Relaxed structures: Ca5Si2Bi

One point defect at a time was put into Ca5Si2Bi: Si vacancy; Bi vacancy; Ca-on-Bi antisite. The perfect cell has 32 atoms. Its lattice was held, and the atoms relaxed.

Ca5Si2Bi (Fmmm), relaxed in r2SCAN:
{"group": "Fmmm", "cell": {"a": 11.037, "b": 11.037, "c": 14.956}, "sites": [["Bi", "8f", 0.25, 0.25, 0.25], ["Ca", "8e", 0.25, 0.25, 0], ["Ca", "16m", 0, 0.1717, 0.1372], ["Ca", "16n", 0.1716, 0, 0.3628], ["Si", "8g", 0.1138, 0, 0], ["Si", "8h", 0, 0.1138, 0.5]]}

Ca5Si2Bi (Fmmm), relaxed in PBEsol:
{"group": "Fmmm", "cell": {"a": 10.936, "b": 10.936, "c": 14.758}, "sites": [["Bi", "8f", 0.25, 0.25, 0.25], ["Ca", "8e", 0.25, 0.25, 0], ["Ca", "16m", 0, 0.1716, 0.1374], ["Ca", "16n", 0.1714, 0, 0.3625], ["Si", "8g", 0.1145, 0, 0], ["Si", "8h", 0, 0.1146, 0.5]]}

A neutral Si vacancy in Ca5Si2Bi (Fmmm), 32-atom cell, relaxed in r2SCAN:
{"group": "Amm2", "cell": {"a": 11.037, "b": 14.956, "c": 11.037}, "sites": [["Bi", "8f", 0.2504, 0.2484, 0.4993], ["Ca", "4c", 0.2461, 0, 0.4943], ["Ca", "4c", 0.2539, 0, 0.0018], ["Ca", "4d", 0, 0.1364, 0.922], ["Ca", "4d", 0, 0.1381, 0.5791], ["Ca", "4e", 0.5, 0.1379, 0.0816], ["Ca", "4e", 0.5, 0.1422, 0.4106], ["Ca", "8f", 0.1712, 0.1386, 0.2487], ["Ca", "8f", 0.3329, 0.134, 0.7525], ["Si", "2a", 0, 0, 0.1359], ["Si", "2a", 0, 0, 0.3628], ["Si", "2b", 0.5, 0, 0.8783], ["Si", "4c", 0.1152, 0, 0.7497], ["Si", "4c", 0.3862, 0, 0.2536]]}

A neutral Si vacancy in Ca5Si2Bi (Fmmm), 32-atom cell, relaxed in PBEsol:
{"group": "Amm2", "cell": {"a": 10.936, "b": 14.758, "c": 10.936}, "sites": [["Bi", "8f", 0.251, 0.2483, 0.4996], ["Ca", "4c", 0.2464, 0, 0.495], ["Ca", "4c", 0.2531, 0, 0.0015], ["Ca", "4d", 0, 0.1372, 0.9222], ["Ca", "4d", 0, 0.1381, 0.5797], ["Ca", "4e", 0.5, 0.1381, 0.0811], ["Ca", "4e", 0.5, 0.1426, 0.4098], ["Ca", "8f", 0.1709, 0.1388, 0.2488], ["Ca", "8f", 0.3321, 0.1346, 0.7526], ["Si", "2a", 0, 0, 0.1352], ["Si", "2a", 0, 0, 0.3639], ["Si", "2b", 0.5, 0, 0.8761], ["Si", "4c", 0.1156, 0, 0.7505], ["Si", "4c", 0.3855, 0, 0.2528]]}

A neutral Bi vacancy in Ca5Si2Bi (Fmmm), 32-atom cell, relaxed in r2SCAN:
{"group": "C222", "cell": {"a": 11.037, "b": 14.956, "c": 11.037}, "sites": [["Bi", "2b", 0, 0.5, 0], ["Bi", "2c", 0, 0.5, 0.5], ["Bi", "2d", 0, 0, 0.5], ["Ca", "4g", 0, 0.2599, 0], ["Ca", "4h", 0, 0.2517, 0.5], ["Ca", "8l", 0.0771, 0.1127, 0.2495], ["Ca", "8l", 0.0829, 0.3895, 0.2505], ["Ca", "8l", 0.2461, 0.111, 0.9221], ["Ca", "8l", 0.2483, 0.1121, 0.5817], ["Si", "4k", 0.25, 0.25, 0.1362], ["Si", "4k", 0.25, 0.25, 0.3641], ["Si", "8l", 0.1362, 0.2509, 0.752]]}

A neutral Bi vacancy in Ca5Si2Bi (Fmmm), 32-atom cell, relaxed in PBEsol:
{"group": "C222", "cell": {"a": 10.936, "b": 14.758, "c": 10.936}, "sites": [["Bi", "2b", 0, 0.5, 0], ["Bi", "2c", 0, 0.5, 0.5], ["Bi", "2d", 0, 0, 0.5], ["Ca", "4g", 0, 0.26, 0], ["Ca", "4h", 0, 0.2508, 0.5], ["Ca", "8l", 0.0775, 0.1124, 0.2486], ["Ca", "8l", 0.0824, 0.3896, 0.2509], ["Ca", "8l", 0.2454, 0.1108, 0.9216], ["Ca", "8l", 0.2488, 0.112, 0.5813], ["Si", "4k", 0.25, 0.25, 0.1353], ["Si", "4k", 0.25, 0.25, 0.3647], ["Si", "8l", 0.1354, 0.2508, 0.7519]]}

A neutral Ca-on-Bi antisite in Ca5Si2Bi (Fmmm), 32-atom cell, relaxed in r2SCAN:
{"group": "C222", "cell": {"a": 11.037, "b": 14.956, "c": 11.037}, "sites": [["Bi", "2b", 0, 0.5, 0], ["Bi", "2c", 0, 0.5, 0.5], ["Bi", "2d", 0, 0, 0.5], ["Ca", "2a", 0, 0, 0], ["Ca", "4g", 0, 0.2521, 0], ["Ca", "4h", 0, 0.26, 0.5], ["Ca", "8l", 0.0756, 0.1166, 0.2619], ["Ca", "8l", 0.086, 0.3903, 0.2474], ["Ca", "8l", 0.241, 0.3846, 0.921], ["Ca", "8l", 0.2448, 0.1112, 0.5838], ["Si", "4k", 0.25, 0.25, 0.1373], ["Si", "4k", 0.25, 0.25, 0.3657], ["Si", "8l", 0.1362, 0.252, 0.7486]]}

A neutral Ca-on-Bi antisite in Ca5Si2Bi (Fmmm), 32-atom cell, relaxed in PBEsol:
{"group": "C222", "cell": {"a": 10.936, "b": 14.758, "c": 10.936}, "sites": [["Bi", "2b", 0, 0.5, 0], ["Bi", "2c", 0, 0.5, 0.5], ["Bi", "2d", 0, 0, 0.5], ["Ca", "2a", 0, 0, 0], ["Ca", "4g", 0, 0.2523, 0], ["Ca", "4h", 0, 0.2579, 0.5], ["Ca", "8l", 0.0771, 0.116, 0.2615], ["Ca", "8l", 0.0851, 0.3903, 0.2481], ["Ca", "8l", 0.241, 0.3852, 0.9205], ["Ca", "8l", 0.2461, 0.1108, 0.5835], ["Si", "4k", 0.25, 0.25, 0.1364], ["Si", "4k", 0.25, 0.25, 0.3667], ["Si", "8l", 0.1354, 0.251, 0.7491]]}
